Relaxed structures: FeNi2W

Superlattices of FeNi2W and FeCoNi2 were built with (001) interfaces. Each has n planes of W and then n of Co, and n was varied. Each stands free: its atoms and lattice relaxed, so the two kinds of layer share one in-plane lattice. The two pure crystals are given unstrained, in the same structure.

FeNi2W (P4/mmm), relaxed in GAM (VASP):
{"group": "P4/mmm", "cell": {"a": 3.517, "c": 3.789}, "sites": [["Fe", "1c", 0.5, 0.5, 0], ["Ni", "2e", 0, 0.5, 0.5], ["W", "1a", 0, 0, 0]]}

FeNi2W (P4/mmm), relaxed in HSE06 (our DFT code):
{"group": "P4/mmm", "cell": {"a": 3.484, "c": 3.743}, "sites": [["Fe", "1c", 0.5, 0.5, 0], ["Ni", "2e", 0, 0.5, 0.5], ["W", "1a", 0, 0, 0]]}

Fe2CoNi4W (P4/mmm), 1 + 1 superlattice, spin-polarized, relaxed in GAM (VASP):
{"group": "P4/mmm", "cell": {"a": 3.579, "c": 7.324}, "sites": [["Co", "1a", 0, 0, 0], ["Fe", "1c", 0.5, 0.5, 0], ["Fe", "1d", 0.5, 0.5, 0.5], ["Ni", "4i", 0, 0.5, 0.2482], ["W", "1b", 0, 0, 0.5]]}

Fe2CoNi4W (P4/mmm), 1 + 1 superlattice, spin-polarized, relaxed in HSE06 (our DFT code) (doubtful):
{"group": "P4/mmm", "cell": {"a": 3.67, "c": 7.141}, "sites": [["Co", "1a", 0, 0, 0], ["Fe", "1c", 0.5, 0.5, 0], ["Fe", "1d", 0.5, 0.5, 0.5], ["Ni", "4i", 0, 0.5, 0.2478], ["W", "1b", 0, 0, 0.5]]}

Fe2CoNi4W (P4/mmm), 2 + 2 superlattice, spin-polarized, relaxed in PBEsol (our DFT code):
{"group": "P4/mmm", "cell": {"a": 3.477, "c": 14.601}, "sites": [["Co", "2g", 0, 0, 0.1202], ["Fe", "2h", 0.5, 0.5, 0.1215], ["Fe", "2h", 0.5, 0.5, 0.3738], ["Ni", "2e", 0, 0.5, 0.5], ["Ni", "2f", 0, 0.5, 0], ["Ni", "4i", 0, 0.5, 0.2437], ["W", "2g", 0, 0, 0.3696]]}

Fe2CoNi4W (P4/mmm), 2 + 2 superlattice, spin-polarized, relaxed in GAM (VASP):
{"group": "P4/mmm", "cell": {"a": 3.566, "c": 14.705}, "sites": [["Co", "2g", 0, 0, 0.122], ["Fe", "2h", 0.5, 0.5, 0.122], ["Fe", "2h", 0.5, 0.5, 0.3736], ["Ni", "2e", 0, 0.5, 0.5], ["Ni", "2f", 0, 0.5, 0], ["Ni", "4i", 0, 0.5, 0.2463], ["W", "2g", 0, 0, 0.3711]]}

FeCoNi2 (P4/mmm), spin-polarized, relaxed in GAM (VASP):
{"group": "P4/mmm", "cell": {"a": 3.54, "c": 3.615}, "sites": [["Co", "1a", 0, 0, 0], ["Fe", "1c", 0.5, 0.5, 0], ["Ni", "2e", 0, 0.5, 0.5]]}

FeCoNi2 (P4/mmm), spin-polarized, relaxed in HSE06 (our DFT code):
{"group": "P4/mmm", "cell": {"a": 3.582, "c": 3.531}, "sites": [["Co", "1a", 0, 0, 0], ["Fe", "1c", 0.5, 0.5, 0], ["Ni", "2e", 0, 0.5, 0.5]]}
